Relaxed structures: MnFe5PtPd

In MnFe5PtPd, every Pd atom was replaced by Co or Ni. Each began in the structure of MnFe5PtPd, and the atoms and the lattice relaxed within its symmetry.

MnFe5PtPd (Amm2), spin-polarized, relaxed in GAM (VASP) (doubtful: it relaxed to a cell whose proportions differ from the given one's by over 8%):
{"group": "Amm2", "cell": {"a": 3.063, "b": 8.551, "c": 8.457}, "sites": [["Fe", "2b", 0.5, 0, 0.2501], ["Fe", "4d", 0, 0.2411, 0.2499], ["Fe", "4e", 0.5, 0.2495, 0.4997], ["Mn", "2b", 0.5, 0, 0.7506], ["Pd", "2a", 0, 0, 0.0022], ["Pt", "2a", 0, 0, 0.4978]]}

MnFe5PtCo (Amm2), spin-polarized, relaxed in GAM (VASP):
{"group": "Amm2", "cell": {"a": 2.915, "b": 8.443, "c": 8.404}, "sites": [["Co", "2a", 0, 0, 0.0042], ["Fe", "2b", 0.5, 0, 0.2392], ["Fe", "4d", 0, 0.2428, 0.2491], ["Fe", "4e", 0.5, 0.2388, 0.0002], ["Mn", "2b", 0.5, 0, 0.7603], ["Pt", "2a", 0, 0, 0.4977]]}

MnFe5PtNi (Amm2), spin-polarized, relaxed in GAM (VASP):
{"group": "Amm2", "cell": {"a": 2.953, "b": 8.446, "c": 8.355}, "sites": [["Fe", "2b", 0.5, 0, 0.2409], ["Fe", "4d", 0, 0.2416, 0.2487], ["Fe", "4e", 0.5, 0.2413, 0.9994], ["Mn", "2b", 0.5, 0, 0.7607], ["Ni", "2a", 0, 0, 0.0036], ["Pt", "2a", 0, 0, 0.4986]]}
